Y6Sb5S (C2/m)

Y6Sb5S was built from Y6As5S (C2/m) by replacing As by Sb.

The geometry is from r2SCAN (VASP, 450 eV cutoff) under symmetry constraints. Values from PBEsol (GPAW) and the machine-learned potential PET-MAD-S 1.6 follow a separate relaxation.

Computing times, on virtual CPUs of a shared Intel Xeon server
Method | k-points | One run
r2SCAN (VASP) | 6×6×5 | not given
r2SCAN (GPAW) | 6×6×5 | 16 min on 8 CPUs
PBEsol (GPAW) | 6×6×5 | 6.1 min on 8 CPUs
r2SCAN-L (VASP) | 6×6×5 | not given
PET-MAD-S 1.6 | n/a | under 1 s on 1 CPU
One run is the wall time to compute the 12-atom cell from scratch, at fixed geometry with those k-points, plus any analysis of its bands, orbitals and charges, which differs between methods.

The formation energy's elemental references include the S8 molecule. The density of states is a broadened average over interpolated bands, and can be 20% or more from the value at the Fermi level itself.

Formation energy (eV/atom): r2SCAN gives −1.538, PBEsol gives −1.353, PET-MAD-S 1.6 gives −1.539
Volume per atom (Å³): r2SCAN gives 28.50, PBEsol gives 27.14, PET-MAD-S 1.6 gives 28.40
Bulk modulus (GPa): PET-MAD-S 1.6 gives 61
Density of states within 0.4 eV of E_F (states/eV per atom): r2SCAN gives 0.19, PBEsol gives 0.22

It has no band gap in r2SCAN, and the states at the Fermi level are mainly Y d.

At 0 K, PET-MAD-S 1.6 finds no imaginary vibration at the zone centre.

The crystal is monoclinic, C2/m (No. 12), with a = 7.488 Å, b = 12.948 Å, c = 7.483 Å, β = 109.5°. Its sites are S 2d (0, 1/2, 1/2); Sb 2a (0, 0, 0), 4g (0, 0.3298, 0), 4h (0, 0.1661, 1/2); Y 4i (0.741, 0, 0.251), 8j (0.257, 0.1618, 0.257).